Computed properties of KCsLiVTe4 (I-4)

This crystal was derived from KNa2VSe4 (I-42m) by replacing 50% of the Na by Li in an ordered pattern, then replacing Se by Te, then replacing Na by Cs.

How was it computed?
r2SCAN: meta-GGA DFT (our DFT code), gave the structure
HSE06: hybrid DFT (our DFT code), relaxed for itself
PBEsol: plane-wave DFT (our DFT code), relaxed for itself

Computing times, on virtual CPUs of a shared AMD EPYC server
Method | k-points | One run
r2SCAN (our DFT code) | 5×5×5 | 68 s on 1 CPU
r2SCAN (GPAW) | 5×5×5 | not given
PBEsol (our DFT code) | 5×5×5 | 40 s on 1 CPU
r2SCAN+SOC (our DFT code) | 5×5×5 | 2.4 min on 2 CPUs
SCAN+rVV10 (VASP) | 5×5×5 | not given
r2SCANh (our DFT code) | 2×2×2 | 62 s on 1 CPU
HSE06 (our DFT code) | 2×2×2 | 44 s on 1 CPU
One run is the wall time to compute the 8-atom cell from scratch, at fixed geometry with those k-points, plus any analysis of its bands, orbitals and charges, which differs between methods. Semilocal runs correct the energies, forces and stresses of r2SCANh (our DFT code) and HSE06 (our DFT code) for a coarse k-mesh, and a single run's time leaves them out.

Spin-orbit coupling is left out of the properties listed below, though the crystal holds Te. The HSE06 k-mesh is coarse, which can put its gap about 0.1 eV off.

Where are the atoms?
The crystal is tetragonal (I-4). Its primitive cell in POSCAR format:
KCsLiVTe4
1.0
-4.2764 4.2764 4.3155
4.2764 -4.2764 4.3155
4.2764 4.2764 -4.3155
Li Cs K V Te
1 1 1 1 4
Direct
0.75 0.25 0.5
0.25 0.75 0.5
0 0 0
0.5 0.5 0
0.5565 0.4681 0.3373
0.5319 0.8692 0.0884
0.1308 0.2192 0.6627
0.7808 0.4435 0.9116

What does the calculation predict?
Band gap (eV): r2SCAN gives 0.97, HSE06 gives 1.57, PBEsol gives 0.71
Formation energy (eV/atom): r2SCAN gives −0.834, HSE06 gives −0.778, PBEsol gives −0.618
Volume per atom (Å³): r2SCAN gives 39.46, HSE06 gives 39.53, PBEsol gives 37.30
Harmonic-mean electron mass (m_e): r2SCAN gives 1.352, HSE06 gives 1.531, PBEsol gives 1.137

In r2SCAN the gap is direct; the valence edge is mainly Te p; the conduction edge is mainly V d.

What is known of its stability?
At 0 K, r2SCAN finds no imaginary vibration at the zone centre, though PBEsol finds almost no stiffness against one strain.